Relaxed structures: SiO2

Films of SiO2 with (100) faces were cut to different thicknesses. Each has the bulk's composition, and bare surfaces. The in-plane lattice was held at the bulk's, and all atoms relaxed.

The (100) surface of SiO2 (I41/amd), 3.5 Å film, relaxed in PBEsol (VASP):
12
Lattice="8.4707 0 0 0 3.5007 0 0 0 14.7582" pbc="T T F"
O 7.867 0 6.26
O 2.721 1.75 6.26
O 4.631 0 6.706
O 5.957 1.75 6.706
Si 6.343 0 6.94
Si 4.245 1.75 6.94
Si 0.01 0 7.818
Si 2.108 1.75 7.818
O 1.722 0 8.052
O 0.396 1.75 8.052
O 6.957 0 8.498
O 3.632 1.75 8.498

The (100) surface of SiO2 (I41/amd), 5.3 Å film, relaxed in PBEsol (VASP):
18
Lattice="8.4707 0 0 0 3.5007 0 0 0 16.5164" pbc="T T F"
O 4.593 0 6.208
O 5.995 1.75 6.208
Si 6.34 0 6.631
O 7.97 0 6.621
O 2.618 1.75 6.621
Si 4.248 1.75 6.631
Si 0.038 0 8.258
O 1.768 0 8.258
O 6.214 0 8.258
O 0.35 1.75 8.258
Si 2.08 1.75 8.258
O 4.374 1.75 8.258
Si 6.34 0 9.886
O 7.97 0 9.895
O 2.618 1.75 9.895
Si 4.248 1.75 9.886
O 4.593 0 10.308
O 5.995 1.75 10.308

The (100) surface of SiO2 (I41/amd), 7.0 Å film, relaxed in PBEsol (VASP):
24
Lattice="8.4707 0 0 0 3.5007 0 0 0 18.2745" pbc="T T F"
O 4.621 0 6.396
O 7.96 0 6.436
O 2.628 1.75 6.436
O 5.967 1.75 6.396
Si 6.355 0 6.704
Si 4.233 1.75 6.704
O 1.769 0 8.137
Si 8.464 0 8.099
O 0.348 1.75 8.137
Si 2.124 1.75 8.099
O 6.616 0 8.362
O 3.973 1.75 8.362
O 8.208 0 9.913
O 2.38 1.75 9.913
O 4.584 0 10.138
O 6.005 1.75 10.138
Si 6.36 0 10.176
Si 4.229 1.75 10.176
Si 8.469 0 11.57
Si 2.12 1.75 11.57
O 6.863 0 11.839
O 3.725 1.75 11.839
O 1.732 0 11.879
O 0.386 1.75 11.879
